Relaxed structures: Sc3NbPd12

One point defect at a time was put into Sc3NbPd12: Sc vacancy (site 1 of 2); Pd-on-Sc antisite (site 1 of 2). The perfect cell has 32 atoms. Its lattice was held, and the atoms relaxed.

Sc3NbPd12 (P4/mmm), relaxed in r2SCAN:
{"group": "P4/mmm", "cell": {"a": 3.96, "c": 15.878}, "sites": [["Nb", "1b", 0, 0, 0.5], ["Pd", "1c", 0.5, 0.5, 0], ["Pd", "1d", 0.5, 0.5, 0.5], ["Pd", "2h", 0.5, 0.5, 0.2533], ["Pd", "4i", 0, 0.5, 0.1263], ["Pd", "4i", 0, 0.5, 0.38], ["Sc", "1a", 0, 0, 0], ["Sc", "2g", 0, 0, 0.2466]]}

Sc3NbPd12 (P4/mmm), relaxed in PBEsol:
{"group": "P4/mmm", "cell": {"a": 3.931, "c": 15.759}, "sites": [["Nb", "1b", 0, 0, 0.5], ["Pd", "1c", 0.5, 0.5, 0], ["Pd", "1d", 0.5, 0.5, 0.5], ["Pd", "2h", 0.5, 0.5, 0.253], ["Pd", "4i", 0, 0.5, 0.1262], ["Pd", "4i", 0, 0.5, 0.3797], ["Sc", "1a", 0, 0, 0], ["Sc", "2g", 0, 0, 0.2468]]}

A neutral Sc vacancy (site 1 of 2) in Sc3NbPd12 (P4/mmm), 32-atom cell, relaxed in r2SCAN:
{"group": "I4/mmm", "cell": {"a": 5.601, "c": 31.756}, "sites": [["Nb", "4e", 0, 0, 0.2493], ["Pd", "4c", 0, 0.5, 0], ["Pd", "4d", 0, 0.5, 0.25], ["Pd", "8g", 0, 0.5, 0.1257], ["Pd", "16m", 0.2466, 0.2466, 0.0615], ["Pd", "16m", 0.2496, 0.2496, 0.3104], ["Sc", "2b", 0, 0, 0.5], ["Sc", "4e", 0, 0, 0.1235], ["Sc", "4e", 0, 0, 0.3804]]}

A neutral Sc vacancy (site 1 of 2) in Sc3NbPd12 (P4/mmm), 32-atom cell, relaxed in PBEsol:
{"group": "I4/mmm", "cell": {"a": 5.559, "c": 31.518}, "sites": [["Nb", "4e", 0, 0, 0.2495], ["Pd", "4c", 0, 0.5, 0], ["Pd", "4d", 0, 0.5, 0.25], ["Pd", "8g", 0, 0.5, 0.1255], ["Pd", "16m", 0.2467, 0.2467, 0.0613], ["Pd", "16m", 0.2497, 0.2497, 0.3106], ["Sc", "2b", 0, 0, 0.5], ["Sc", "4e", 0, 0, 0.1234], ["Sc", "4e", 0, 0, 0.38]]}

A neutral Pd-on-Sc antisite (site 1 of 2) in Sc3NbPd12 (P4/mmm), 32-atom cell, relaxed in r2SCAN:
{"group": "I4/mmm", "cell": {"a": 5.601, "c": 31.756}, "sites": [["Nb", "4e", 0, 0, 0.2495], ["Pd", "2a", 0, 0, 0], ["Pd", "4c", 0, 0.5, 0], ["Pd", "4d", 0, 0.5, 0.25], ["Pd", "8g", 0, 0.5, 0.1265], ["Pd", "16m", 0.2483, 0.2483, 0.0631], ["Pd", "16m", 0.2499, 0.2499, 0.1899], ["Sc", "2b", 0, 0, 0.5], ["Sc", "4e", 0, 0, 0.1241], ["Sc", "4e", 0, 0, 0.3777]]}

A neutral Pd-on-Sc antisite (site 1 of 2) in Sc3NbPd12 (P4/mmm), 32-atom cell, relaxed in PBEsol:
{"group": "I4/mmm", "cell": {"a": 5.559, "c": 31.518}, "sites": [["Nb", "4e", 0, 0, 0.2496], ["Pd", "2a", 0, 0, 0], ["Pd", "4c", 0, 0.5, 0], ["Pd", "4d", 0, 0.5, 0.25], ["Pd", "8g", 0, 0.5, 0.1263], ["Pd", "16m", 0.2481, 0.2481, 0.0629], ["Pd", "16m", 0.2499, 0.2499, 0.1898], ["Sc", "2b", 0, 0, 0.5], ["Sc", "4e", 0, 0, 0.1241], ["Sc", "4e", 0, 0, 0.3774]]}
